Relaxed structures: SnSi4C3Ge2

One point defect at a time was put into SnSi4C3Ge2: C vacancy (next to 4 Si); Sn-on-Si antisite (site 3 of 4); Li interstitial. The perfect cell has 30 atoms. Its lattice was held, and the atoms relaxed.

SnSi4C3Ge2 (Cm), relaxed in PBEsol (VASP):
{"group": "Cm", "cell": {"a": 5.989, "b": 3.458, "c": 14.87, "beta": 97.72}, "sites": [["C", "2a", 0.1322, 0, 0.3969], ["C", "2a", 0.3668, 0.5, 0.6004], ["C", "2a", 0.5, 0.5, 0.9999], ["Ge", "2a", 0.0993, 0.5, 0.796], ["Ge", "2a", 0.398, 0, 0.1956], ["Si", "2a", 0.0451, 0.5, 0.6349], ["Si", "2a", 0.0897, 0, 0.2705], ["Si", "2a", 0.3447, 0, 0.0347], ["Si", "2a", 0.4575, 0.5, 0.8708], ["Sn", "2a", 0.3167, 0.5, 0.4503]]}

A neutral C vacancy (next to 4 Si) in SnSi4C3Ge2 (Cm), 30-atom cell, relaxed in PBEsol (VASP):
29
Lattice="0 5.9889 0 5.1865 2.9944 0 -1.7288 -0.9981 -14.7353" pbc="T T T"
Si 1.535 0.886 -14.332
Si 0.194 3.881 -14.335
Si 3.458 4.217 -14.335
Ge 1.684 0.972 -11.936
Ge 0.046 3.971 -11.939
Ge 3.462 4.043 -11.939
Si 3.457 1.996 -10.87
Si 0.002 2.003 -10.753
Si 1.735 4.989 -10.753
C 3.454 1.994 -8.993
C 0 2.001 -8.902
C 1.733 4.988 -8.902
Sn -0.012 -0.007 -8.147
Sn 1.742 2.987 -8.121
Sn 3.457 6.004 -8.121
C -0.009 -0.005 -5.961
C 1.733 2.989 -5.907
C 3.455 5.995 -5.907
Si 1.718 0.992 -5.373
Si -0.002 4.002 -5.371
Si 3.465 3.986 -5.371
Ge 1.373 0.793 -2.96
Ge 3.807 3.797 -2.957
Ge 0.005 4.393 -2.957
Si 1.732 2.991 -2.055
Si 3.456 5.993 -2.055
Si -0.001 0 -0.461
C 1.73 2.994 -0.133
C 3.457 5.99 -0.133

A neutral Sn-on-Si antisite (site 3 of 4) in SnSi4C3Ge2 (Cm), 30-atom cell, relaxed in PBEsol (VASP):
30
Lattice="0 5.9889 0 5.1865 2.9944 0 -1.7288 -0.9981 -14.7353" pbc="T T T"
C 0.016 1.983 -14.711
C 3.454 2.017 -14.711
C 1.713 4.982 -14.71
Si -0.003 3.991 -14.217
Si 3.458 3.996 -14.202
Si 1.732 6.985 -14.202
Ge -0.002 3.992 -11.868
Ge 3.46 3.997 -11.843
Ge 1.734 6.987 -11.843
Si 0.004 2.008 -10.762
Si 1.719 4.985 -10.763
Si 3.47 7.983 -10.762
C 0.001 2.009 -8.905
C 1.718 4.985 -8.906
C 3.469 7.98 -8.905
Sn 0.001 0.017 -8.128
Sn 1.744 2.987 -8.128
Sn 3.444 5.981 -8.13
C 0.001 0.245 -5.945
C 1.942 2.872 -5.945
C 3.246 5.866 -5.946
Si 1.729 0.998 -5.418
Si 3.458 3.993 -5.418
Sn 0 3.993 -5.345
Ge 3.455 3.992 -3.029
Ge 1.727 6.985 -3.029
Ge -0.003 3.991 -2.801
Si -0.003 0.058 -1.872
Si 1.777 2.963 -1.872
Si 3.404 5.958 -1.87

A neutral Li interstitial in SnSi4C3Ge2 (Cm), 30-atom cell, relaxed in PBEsol (VASP):
31
Lattice="0 5.9889 0 5.1865 2.9944 0 -1.7288 -0.9981 -14.7353" pbc="T T T"
C 1.724 4.988 -14.733
Si 1.73 0.999 -14.231
Si 0 3.993 -14.214
Si 3.459 3.993 -14.231
Ge 1.73 1.001 -11.86
Ge 3.461 3.992 -11.86
Ge -0.001 3.992 -11.847
Si 0.001 1.994 -10.751
Si 3.456 1.998 -10.751
Si 1.732 4.993 -10.76
C -0.001 1.995 -8.887
C 3.456 1.997 -8.887
C 1.729 4.991 -8.898
Sn 1.727 3.001 -8.108
Sn 0.005 5.985 -8.108
Sn 3.452 5.986 -8.108
C 1.728 3.021 -5.883
C 0.023 5.974 -5.883
C 3.433 5.975 -5.883
Si 1.728 1.092 -5.423
Si -0.082 3.945 -5.423
Si 3.539 3.945 -5.423
Li 1.728 4.99 -4.075
Ge 1.729 1.127 -2.997
Ge -0.112 3.928 -2.997
Ge 3.569 3.928 -2.997
Si 1.728 3.092 -1.895
Si 0.084 5.94 -1.895
Si 3.373 5.94 -1.894
C 1.729 3.001 0
C 0.006 5.986 0
